SnGeSbI (R3m)

SnGeSbI was derived from SnGeAsI (Cm; itself made from GeTe by substitution) by replacing As by Sb.

Method
Quantum ESPRESSO relaxed the cell in PBEsol, with GBRV 1.5 ultrasoft PBEsol pseudopotentials, cutoffs of 60 Ry for the orbitals and 480 Ry for the density, and Gaussian smearing of 0.1 eV. A copy was also relaxed with the machine-learned potential PET-MAD-S 1.6.

Computing times, on virtual CPUs of a shared server
Method | k-points | One run
PBEsol (Quantum ESPRESSO) | 9×9×9 | 2.4 min on 8 CPUs
MS2 (GPAW) | 9×9×9 | not given
PET-MAD-S 1.6 | n/a | under 1 s on 1 CPU
One run is the wall time to compute the 4-atom cell from scratch, at fixed geometry with those k-points, plus any analysis of its bands, orbitals and charges, which differs between methods.

The density of states is a broadened average over interpolated bands, and can be 20% or more from the value at the Fermi level itself. The orbitals' densities at the program's own Fermi level add up to more than the PBEsol density of states. Two such values in three are over 10% too low, and some by half. The formation energy's elemental references include the I2 molecule.

Structure
data_SnGeSbI
_symmetry_space_group_name_H-M 'R3m'
_symmetry_Int_Tables_number 160
_cell_length_a 4.327
_cell_length_b 4.327
_cell_length_c 21.866
_cell_angle_alpha 90
_cell_angle_beta 90
_cell_angle_gamma 120
loop_
_atom_site_label
_atom_site_fract_x
_atom_site_fract_y
_atom_site_fract_z
Ge1 0 0 0.5411
Sb1 0 0 0.2691
Sn1 0 0 0.016
I1 0 0 0.7789

Stability
At 0 K, local-orbital PBEsol in the program CP2K finds no imaginary vibration at the zone centre.

Properties
Formation energy (eV/atom): PBEsol gives −0.142, PET-MAD-S 1.6 gives −0.048
Volume per atom (Å³): PBEsol gives 29.55, PET-MAD-S 1.6 gives 31.05
Bulk modulus (GPa): PET-MAD-S 1.6 gives 33
Density of states at E_F (states/eV per atom): PBEsol gives 0.06
Shear modulus (GPa): PET-MAD-S 1.6 gives 17
Highest phonon at Γ (cm⁻¹): PET-MAD-S 1.6 gives 144

It has no band gap in PBEsol.